RuTi3Ni4Ge4 (P3m1)

RuTi3Ni4Ge4 was modelled from PdCo3Ni4Ge4 (P3m1; itself made from Ni2Ge by substitution) by replacing Pd by Ru, then replacing Co by Ti.

How was it computed?
PBEsol: plane-wave DFT (VASP), gave the structure
PET-OMat-S: machine-learned potential, relaxed for itself

Computing times, on virtual CPUs of a shared Intel Xeon server
Method | k-points | One run
PBEsol (VASP) | 10×10×3 | 2 min on 6 CPUs
PET-OMat-S | n/a | under 1 s on 1 CPU
One run is the wall time to compute the 12-atom cell from scratch, at fixed geometry with those k-points, plus any analysis of its bands, orbitals and charges, which differs between methods.

A machine-learned potential finds that this structure, once disturbed, distorts and gains at least 87 meV per atom. The properties listed below are for a state with no moment on Ni. The density of states is a broadened average over interpolated bands, and can be 20% or more from the value at the Fermi level itself.

Where are the atoms?
The crystal is trigonal (P3m1). Its primitive cell in extended XYZ format, in Å:
12
Lattice="4.1788 0 0 -2.0894 3.6189 0 0 0 10.5249" pbc="T T T"
Ti 2.089 1.206 1.655
Ti 2.089 1.206 7.122
Ti 0 0 5.165
Ni 0 0 10.442
Ni 0 0 2.43
Ni 0 2.413 8.941
Ni 0 0 7.914
Ge 2.089 1.206 4.178
Ge 0 2.413 0.963
Ge 2.089 1.206 9.595
Ge 0 2.413 6.343
Ru 0 2.413 3.664

What does the calculation predict?
Method | Formation energy (eV/atom) | Volume per atom (Å³) | Density of states within 0.4 eV of E_F (states/eV per atom)
PBEsol | −0.363 | 13.26 | 0.71
PET-OMat-S | −0.311 | 13.81 | n/a

It has no band gap in PBEsol, and the states at the Fermi level are mainly Ti d and Ni d.

What is known of its stability?
At 0 K, PET-OMat-S finds it unstable against strain.